Relaxed structures: Ca6Pd2Ge

In Ca6Pd2Ge, one Pd atom in 6 was replaced by Ag or Pt. All runs used one cell of 27 atoms, in which the atoms and the lattice relaxed.

Ca6Pd2Ge (P31m), relaxed in r2SCAN:
{"group": "P31m", "cell": {"a": 7.817, "c": 4.686}, "sites": [["Ca", "3c", 0, 0.4097, 0.4999], ["Ca", "3c", 0, 0.74, 0.9999], ["Ge", "1a", 0, 0, 0.4999], ["Pd", "2b", "1/3", "2/3", 0.0003]]}

Ca6Pd2Ge (P31m), relaxed in HSE06:
{"group": "P31m", "cell": {"a": 7.9, "c": 4.711}, "sites": [["Ca", "3c", 0, 0.4088, 0.4999], ["Ca", "3c", 0, 0.741, 0.9999], ["Ge", "1a", 0, 0, 0.5], ["Pd", "2b", "1/3", "2/3", 0.0002]]}

Ag substituting for Pd in Ca6Pd2Ge (P31m), 1 in 6, relaxed in r2SCAN:
{"group": "R3", "cell": {"a": 13.631, "c": 14.04}, "sites": [["Ag", "3a", 0, 0, 0.9998], ["Ca", "9b", 0.0815, 0.5029, 0.667], ["Ca", "9b", 0.0858, 0.246, 0.6678], ["Ca", "9b", 0.087, 0.2455, 0.332], ["Ca", "9b", 0.1923, 0.7289, 0.4987], ["Ca", "9b", 0.193, 0.7276, 0.8341], ["Ca", "9b", 0.1949, 0.1347, 0.5008], ["Ge", "9b", 0.0003, 0.3318, 0.5001], ["Pd", "3a", 0, 0, 0.3306], ["Pd", "3a", 0, 0, 0.6677], ["Pd", "9b", 0, 0.6664, 0.3335]]}

Ag substituting for Pd in Ca6Pd2Ge (P31m), 1 in 6, relaxed in PBEsol:
{"group": "R3", "cell": {"a": 13.512, "c": 13.833}, "sites": [["Ag", "3a", 0, 0, 0.3333], ["Ca", "9b", 0.0813, 0.5025, 0.0003], ["Ca", "9b", 0.0854, 0.2461, 0.0012], ["Ca", "9b", 0.0867, 0.2457, 0.6652], ["Ca", "9b", 0.1914, 0.7275, 0.8319], ["Ca", "9b", 0.1921, 0.7264, 0.1674], ["Ca", "9b", 0.1942, 0.1355, 0.8341], ["Ge", "9b", 0.0005, 0.3316, 0.8334], ["Pd", "3a", 0, 0, 0.0018], ["Pd", "3a", 0, 0, 0.6638], ["Pd", "9b", 0.0005, 0.6671, 0.0001]]}

Ag substituting for Pd in Ca6Pd2Ge (P31m), 1 in 6, relaxed in HSE06:
{"group": "R3", "cell": {"a": 13.799, "c": 14.08}, "sites": [["Ag", "3a", 0, 0, 0.9996], ["Ca", "9b", 0.0805, 0.5017, 0.667], ["Ca", "9b", 0.0848, 0.2455, 0.6684], ["Ca", "9b", 0.0869, 0.2458, 0.3315], ["Ca", "9b", 0.1914, 0.7296, 0.4994], ["Ca", "9b", 0.1929, 0.7283, 0.8335], ["Ca", "9b", 0.1947, 0.1342, 0.5007], ["Ge", "9b", 0.0006, 0.3313, 0.5001], ["Pd", "3a", 0, 0, 0.3303], ["Pd", "3a", 0, 0, 0.6678], ["Pd", "9b", 0.0001, 0.6663, 0.3335]]}

Pt substituting for Pd in Ca6Pd2Ge (P31m), 1 in 6, relaxed in r2SCAN:
{"group": "R3", "cell": {"a": 13.521, "c": 14.022}, "sites": [["Ca", "9b", 0.0843, 0.5061, 0.9986], ["Ca", "9b", 0.0859, 0.2459, 0.0012], ["Ca", "9b", 0.0865, 0.5077, 0.3333], ["Ca", "9b", 0.1917, 0.1321, 0.4954], ["Ca", "9b", 0.1939, 0.134, 0.1703], ["Ca", "9b", 0.1961, 0.7264, 0.5005], ["Ge", "9b", 0.0018, 0.3342, 0.4999], ["Pd", "3a", 0, 0, 0.0005], ["Pd", "3a", 0, 0, 0.6669], ["Pd", "9b", 0.0004, 0.6683, 0.0007], ["Pt", "3a", 0, 0, 0.3329]]}

Pt substituting for Pd in Ca6Pd2Ge (P31m), 1 in 6, relaxed in PBEsol:
{"group": "R3", "cell": {"a": 13.405, "c": 13.823}, "sites": [["Ca", "9b", 0.0848, 0.5059, 0.6655], ["Ca", "9b", 0.0859, 0.2463, 0.6676], ["Ca", "9b", 0.0863, 0.5071, 0.9999], ["Ca", "9b", 0.1918, 0.1334, 0.1628], ["Ca", "9b", 0.1935, 0.1347, 0.8365], ["Ca", "9b", 0.1956, 0.7252, 0.167], ["Ge", "9b", 0.0015, 0.3342, 0.1666], ["Pd", "3a", 0, 0, 0.3336], ["Pd", "3a", 0, 0, 0.6671], ["Pd", "9b", 0.0002, 0.6679, 0.6672], ["Pt", "3a", 0, 0, 0.9997]]}

Pt substituting for Pd in Ca6Pd2Ge (P31m), 1 in 6, relaxed in HSE06:
{"group": "R3", "cell": {"a": 13.665, "c": 14.087}, "sites": [["Ca", "9b", 0.0846, 0.5059, 0.9986], ["Ca", "9b", 0.0859, 0.2467, 0.001], ["Ca", "9b", 0.086, 0.5066, 0.3336], ["Ca", "9b", 0.1914, 0.1313, 0.4957], ["Ca", "9b", 0.1935, 0.133, 0.1702], ["Ca", "9b", 0.1966, 0.7272, 0.5004], ["Ge", "9b", 0.0014, 0.3339, 0.5], ["Pd", "3a", 0, 0, 0.0002], ["Pd", "3a", 0, 0, 0.6675], ["Pd", "9b", 0, 0.6679, 0.0003], ["Pt", "3a", 0, 0, 0.333]]}
